Computed properties of Co2SiGe3 (Pn-3m)

This crystal was derived from CoSi2 (Fm-3m) by replacing 75% of the Si by Ge in an ordered pattern.

How was it computed?
The geometry is from r2SCAN (VASP, 500 eV cutoff) under symmetry constraints. Values from PBEsol (VASP) and the machine-learned potential PET-OMat-S follow a separate relaxation.

Computing times, on virtual CPUs of a shared Intel Xeon server
Method | k-points | One run
r2SCAN (VASP) | 6×6×6 | not given
PBEsol (VASP) | 6×6×6 | not given
PET-OMat-S | n/a | under 1 s on 1 CPU
PBEsol+DMFT (w2dynamics) | 8×8×8 | 5.7 min on 8 CPUs
One run is the wall time to compute the 12-atom cell from scratch, at fixed geometry with those k-points, plus any analysis of its bands, orbitals and charges, which differs between methods. DMFT's k-points and times are for primitive cells, which can have fewer atoms, and one run covers its bands and all the iterations of its loop.

r2SCAN: This metal's shear constants change too much with the k-mesh or smearing to give. The properties listed below are for a state with no moment on Co. The density of states is a broadened average over interpolated bands, and can be 20% or more from the value at the Fermi level itself.

Where are the atoms?
The crystal is cubic (Pn-3m). Its primitive cell in extended XYZ format, in Å:
12
Lattice="0 -5.5236 0 -5.5236 0 0 0 0 -5.5236" pbc="T T T"
Si -4.143 -4.143 -4.143
Si -1.381 -1.381 -1.381
Ge -1.381 -4.143 -1.381
Ge -4.143 -1.381 -1.381
Ge -1.381 -1.381 -4.143
Ge -4.143 -1.381 -4.143
Ge -1.381 -4.143 -4.143
Ge -4.143 -4.143 -1.381
Co 0 0 0
Co -2.762 0 -2.762
Co 0 -2.762 -2.762
Co -2.762 -2.762 0

What is known of its stability?
At 0 K, PBEsol finds no imaginary vibration at the zone centre. Its r2SCAN energy of mixing from CoSi2 and CoGe2 in the Fm-3m structure is +36 meV/atom.

What does the calculation predict?
Property | Method and value
Formation energy (eV/atom) | r2SCAN gives −0.099, PBEsol gives −0.274, PET-OMat-S gives −0.190
Volume per atom (Å³) | r2SCAN gives 14.04, PBEsol gives 14.03, PET-OMat-S gives 14.55
Bulk modulus (GPa) | r2SCAN gives 142, PBEsol gives 151, PET-OMat-S gives 127
Density of states within 0.4 eV of E_F (states/eV per atom) | r2SCAN gives 0.43, PBEsol gives 0.47

It has no band gap in r2SCAN. Dynamical mean-field theory (PBEsol+DMFT in w2dynamics; U = 7.3 eV and J = 0.88 eV on Co d) describes the paramagnet at 600 K. Such results depend on U and J. The paramagnet is a Fermi liquid. It has a mass enhancement of 1.2 and no large unscreened d moment.